Relaxed structures: Cu3SbS4

In Cu3SbS4, one Cu atom in 12 (site 2 of 2) was replaced by Mg, Zn or Pb. All runs used one cell of 32 atoms, in which the atoms and the lattice relaxed.

Cu3SbS4 (I-42m), relaxed in HISS:
{"group": "I-42m", "cell": {"a": 5.389, "c": 10.756}, "sites": [["Cu", "2a", 0, 0, 0], ["Cu", "4d", 0, 0.5, 0.25], ["S", "8i", 0.2487, 0.2487, 0.8724], ["Sb", "2b", 0, 0, 0.5]]}

Mg substituting for Cu (site 2 of 2) in Cu3SbS4 (I-42m), 1 in 12, relaxed in r2SCAN:
{"group": "I-4", "cell": {"a": 7.663, "c": 21.603}, "sites": [["Cu", "2a", 0, 0, 0], ["Cu", "2b", 0, 0, 0.5], ["Cu", "2c", 0, 0.5, 0.25], ["Cu", "4e", 0, 0, 0.2476], ["Cu", "4f", 0, 0.5, 0.5007], ["Cu", "8g", 0.2461, 0.2509, 0.1232], ["Mg", "2d", 0, 0.5, 0.75], ["S", "8g", 0.011, 0.2369, 0.6865], ["S", "8g", 0.0139, 0.7493, 0.4423], ["S", "8g", 0.0161, 0.7504, 0.9418], ["S", "8g", 0.0165, 0.2514, 0.1913], ["Sb", "8g", 0.2414, 0.7498, 0.1224]]}

Mg substituting for Cu (site 2 of 2) in Cu3SbS4 (I-42m), 1 in 12, relaxed in PBEsol:
{"group": "I-4", "cell": {"a": 7.608, "c": 21.431}, "sites": [["Cu", "2a", 0, 0, 0], ["Cu", "2b", 0, 0, 0.5], ["Cu", "2c", 0, 0.5, 0.25], ["Cu", "4e", 0, 0, 0.2473], ["Cu", "4f", 0, 0.5, 0.5007], ["Cu", "8g", 0.2461, 0.2511, 0.1233], ["Mg", "2d", 0, 0.5, 0.75], ["S", "8g", 0.0136, 0.2345, 0.6866], ["S", "8g", 0.0179, 0.7493, 0.4433], ["S", "8g", 0.0204, 0.2516, 0.1922], ["S", "8g", 0.0208, 0.7504, 0.9427], ["Sb", "8g", 0.2407, 0.7501, 0.1221]]}

Mg substituting for Cu (site 2 of 2) in Cu3SbS4 (I-42m), 1 in 12, relaxed in HSE06:
{"group": "I-4", "cell": {"a": 7.699, "c": 21.739}, "sites": [["Cu", "2a", 0, 0, 0], ["Cu", "2b", 0, 0, 0.5], ["Cu", "2c", 0, 0.5, 0.25], ["Cu", "4e", 0, 0, 0.2475], ["Cu", "4f", 0, 0.5, 0.5007], ["Cu", "8g", 0.2461, 0.2499, 0.1236], ["Mg", "2d", 0, 0.5, 0.75], ["S", "8g", 0.0051, 0.2394, 0.6862], ["S", "8g", 0.0077, 0.7505, 0.9401], ["S", "8g", 0.008, 0.7492, 0.4407], ["S", "8g", 0.0083, 0.2514, 0.1896], ["Sb", "8g", 0.2428, 0.7488, 0.1226]]}

Zn substituting for Cu (site 2 of 2) in Cu3SbS4 (I-42m), 1 in 12, relaxed in r2SCAN:
{"group": "I-4", "cell": {"a": 7.646, "c": 21.5}, "sites": [["Cu", "2a", 0, 0, 0], ["Cu", "2b", 0, 0, 0.5], ["Cu", "2c", 0, 0.5, 0.25], ["Cu", "4e", 0, 0, 0.2479], ["Cu", "4f", 0, 0.5, 0.0007], ["Cu", "8g", 0.2484, 0.2499, 0.124], ["S", "8g", 0.0127, 0.7509, 0.441], ["S", "8g", 0.0142, 0.2445, 0.6898], ["S", "8g", 0.0162, 0.2514, 0.1911], ["S", "8g", 0.0162, 0.7495, 0.9421], ["Sb", "8g", 0.2443, 0.7523, 0.1237], ["Zn", "2d", 0, 0.5, 0.75]]}

Zn substituting for Cu (site 2 of 2) in Cu3SbS4 (I-42m), 1 in 12, relaxed in PBEsol:
{"group": "I-4", "cell": {"a": 7.589, "c": 21.327}, "sites": [["Cu", "2a", 0, 0, 0], ["Cu", "2b", 0, 0, 0.5], ["Cu", "2c", 0, 0.5, 0.25], ["Cu", "4e", 0, 0, 0.2476], ["Cu", "4f", 0, 0.5, 0.0007], ["Cu", "8g", 0.2488, 0.2499, 0.124], ["S", "8g", 0.0166, 0.7509, 0.442], ["S", "8g", 0.0172, 0.2432, 0.6903], ["S", "8g", 0.0201, 0.2516, 0.1919], ["S", "8g", 0.0205, 0.7495, 0.943], ["Sb", "8g", 0.2441, 0.7525, 0.1235], ["Zn", "2d", 0, 0.5, 0.75]]}

Zn substituting for Cu (site 2 of 2) in Cu3SbS4 (I-42m), 1 in 12, relaxed in HSE06:
{"group": "I-4", "cell": {"a": 7.686, "c": 21.632}, "sites": [["Cu", "2a", 0, 0, 0], ["Cu", "2b", 0, 0, 0.5], ["Cu", "2c", 0, 0.5, 0.25], ["Cu", "4e", 0, 0, 0.2481], ["Cu", "4f", 0, 0.5, 0.0007], ["Cu", "8g", 0.2476, 0.2496, 0.1242], ["S", "8g", 0.0067, 0.751, 0.4396], ["S", "8g", 0.0073, 0.2464, 0.6888], ["S", "8g", 0.0083, 0.2509, 0.1898], ["S", "8g", 0.0084, 0.7495, 0.9403], ["Sb", "8g", 0.2447, 0.7515, 0.1237], ["Zn", "2d", 0, 0.5, 0.75]]}

Pb substituting for Cu (site 2 of 2) in Cu3SbS4 (I-42m), 1 in 12, relaxed in r2SCAN:
{"group": "I-4", "cell": {"a": 7.712, "c": 21.944}, "sites": [["Cu", "2a", 0, 0, 0], ["Cu", "2b", 0, 0, 0.5], ["Cu", "2c", 0, 0.5, 0.25], ["Cu", "4e", 0, 0, 0.2493], ["Cu", "4f", 0, 0.5, 0.5047], ["Cu", "8g", 0.2364, 0.2538, 0.1207], ["Pb", "2d", 0, 0.5, 0.75], ["S", "8g", 0.0074, 0.2119, 0.6748], ["S", "8g", 0.0147, 0.7531, 0.941], ["S", "8g", 0.0163, 0.744, 0.4464], ["S", "8g", 0.0186, 0.2499, 0.1926], ["Sb", "8g", 0.2332, 0.7434, 0.1195]]}

Pb substituting for Cu (site 2 of 2) in Cu3SbS4 (I-42m), 1 in 12, relaxed in PBEsol:
{"group": "I-4", "cell": {"a": 7.652, "c": 21.736}, "sites": [["Cu", "2a", 0, 0, 0], ["Cu", "2b", 0, 0, 0.5], ["Cu", "2c", 0, 0.5, 0.25], ["Cu", "4e", 0, 0, 0.2489], ["Cu", "4f", 0, 0.5, 0.5045], ["Cu", "8g", 0.236, 0.2542, 0.121], ["Pb", "2d", 0, 0.5, 0.75], ["S", "8g", 0.0108, 0.2096, 0.6753], ["S", "8g", 0.0201, 0.7529, 0.942], ["S", "8g", 0.0203, 0.7446, 0.4471], ["S", "8g", 0.0224, 0.2502, 0.1936], ["Sb", "8g", 0.2325, 0.7441, 0.1193]]}

Pb substituting for Cu (site 2 of 2) in Cu3SbS4 (I-42m), 1 in 12, relaxed in HSE06:
{"group": "I-4", "cell": {"a": 7.75, "c": 22.113}, "sites": [["Cu", "2a", 0, 0, 0], ["Cu", "2b", 0, 0, 0.5], ["Cu", "2c", 0, 0.5, 0.25], ["Cu", "4e", 0, 0, 0.2468], ["Cu", "4f", 0, 0.5, 0.5057], ["Cu", "8g", 0.2381, 0.2521, 0.121], ["Pb", "2d", 0, 0.5, 0.75], ["S", "8g", 0.003, 0.2131, 0.6759], ["S", "8g", 0.0049, 0.754, 0.939], ["S", "8g", 0.0068, 0.252, 0.1894], ["S", "8g", 0.0112, 0.7428, 0.445], ["Sb", "8g", 0.2374, 0.7405, 0.1194]]}

Pb substituting for Cu (site 2 of 2) in Cu3SbS4 (I-42m), 1 in 12, relaxed in HISS:
{"group": "I-4", "cell": {"a": 7.722, "c": 22.058}, "sites": [["Cu", "2a", 0, 0, 0], ["Cu", "2b", 0, 0, 0.5], ["Cu", "2c", 0, 0.5, 0.25], ["Cu", "4e", 0, 0, 0.2464], ["Cu", "4f", 0, 0.5, 0.5061], ["Cu", "8g", 0.239, 0.2512, 0.1212], ["Pb", "2d", 0, 0.5, 0.75], ["S", "8g", 0.0005, 0.214, 0.6758], ["S", "8g", 0.0012, 0.7542, 0.9383], ["S", "8g", 0.0039, 0.2523, 0.1885], ["S", "8g", 0.0096, 0.7423, 0.4445], ["Sb", "8g", 0.2381, 0.7393, 0.1193]]}
